Relaxed structures: Co8SiGe3

Hydrostatic pressure was applied to Co8SiGe3. The atoms and the lattice relaxed at each pressure.

Co8SiGe3 (P-6m2), unstable to distortion according to a learned potential, relaxed in r2SCAN (VASP):
{"group": "P-6m2", "cell": {"a": 3.929, "c": 9.848}, "sites": [["Co", "1c", "1/3", "2/3", 0], ["Co", "1d", "1/3", "2/3", 0.5], ["Co", "2g", 0, 0, 0.128], ["Co", "2g", 0, 0, 0.3796], ["Co", "2i", "2/3", "1/3", 0.2615], ["Ge", "1e", "2/3", "1/3", 0], ["Ge", "2h", "1/3", "2/3", 0.2479], ["Si", "1f", "2/3", "1/3", 0.5]]}

Co8SiGe3 (P-6m2), unstable to distortion according to a learned potential, relaxed in PBEsol (Quantum ESPRESSO):
{"group": "P-6m2", "cell": {"a": 3.92, "c": 9.821}, "sites": [["Co", "1c", "1/3", "2/3", 0], ["Co", "1d", "1/3", "2/3", 0.5], ["Co", "2g", 0, 0, 0.1275], ["Co", "2g", 0, 0, 0.3792], ["Co", "2i", "2/3", "1/3", 0.26], ["Ge", "1e", "2/3", "1/3", 0], ["Ge", "2h", "1/3", "2/3", 0.2484], ["Si", "1f", "2/3", "1/3", 0.5]]}

Co8SiGe3 (P-6m2), at 2.5 GPa, relaxed in r2SCAN (VASP):
{"group": "P-6m2", "cell": {"a": 3.917, "c": 9.805}, "sites": [["Co", "1c", "1/3", "2/3", 0], ["Co", "1d", "1/3", "2/3", 0.5], ["Co", "2g", 0, 0, 0.1278], ["Co", "2g", 0, 0, 0.3794], ["Co", "2i", "2/3", "1/3", 0.261], ["Ge", "1e", "2/3", "1/3", 0], ["Ge", "2h", "1/3", "2/3", 0.2481], ["Si", "1f", "2/3", "1/3", 0.5]]}

Co8SiGe3 (P-6m2), at 5 GPa, relaxed in r2SCAN (VASP):
{"group": "P-6m2", "cell": {"a": 3.906, "c": 9.765}, "sites": [["Co", "1c", "1/3", "2/3", 0], ["Co", "1d", "1/3", "2/3", 0.5], ["Co", "2g", 0, 0, 0.1277], ["Co", "2g", 0, 0, 0.3793], ["Co", "2i", "2/3", "1/3", 0.2606], ["Ge", "1e", "2/3", "1/3", 0], ["Ge", "2h", "1/3", "2/3", 0.2481], ["Si", "1f", "2/3", "1/3", 0.5]]}

Co8SiGe3 (P-6m2), at 5 GPa, relaxed in PBEsol (Quantum ESPRESSO):
{"group": "P-6m2", "cell": {"a": 3.897, "c": 9.74}, "sites": [["Co", "1c", "1/3", "2/3", 0], ["Co", "1d", "1/3", "2/3", 0.5], ["Co", "2g", 0, 0, 0.1273], ["Co", "2g", 0, 0, 0.3789], ["Co", "2i", "2/3", "1/3", 0.2593], ["Ge", "1e", "2/3", "1/3", 0], ["Ge", "2h", "1/3", "2/3", 0.2486], ["Si", "1f", "2/3", "1/3", 0.5]]}

Co8SiGe3 (P-6m2), at 7.5 GPa, relaxed in r2SCAN (VASP):
{"group": "P-6m2", "cell": {"a": 3.895, "c": 9.725}, "sites": [["Co", "1c", "1/3", "2/3", 0], ["Co", "1d", "1/3", "2/3", 0.5], ["Co", "2g", 0, 0, 0.1275], ["Co", "2g", 0, 0, 0.3792], ["Co", "2i", "2/3", "1/3", 0.2602], ["Ge", "1e", "2/3", "1/3", 0], ["Ge", "2h", "1/3", "2/3", 0.2484], ["Si", "1f", "2/3", "1/3", 0.5]]}

Co8SiGe3 (P-6m2), at 7.5 GPa, relaxed in PBEsol (Quantum ESPRESSO):
{"group": "P-6m2", "cell": {"a": 3.886, "c": 9.704}, "sites": [["Co", "1c", "1/3", "2/3", 0], ["Co", "1d", "1/3", "2/3", 0.5], ["Co", "2g", 0, 0, 0.1271], ["Co", "2g", 0, 0, 0.3788], ["Co", "2i", "2/3", "1/3", 0.2589], ["Ge", "1e", "2/3", "1/3", 0], ["Ge", "2h", "1/3", "2/3", 0.2486], ["Si", "1f", "2/3", "1/3", 0.5]]}
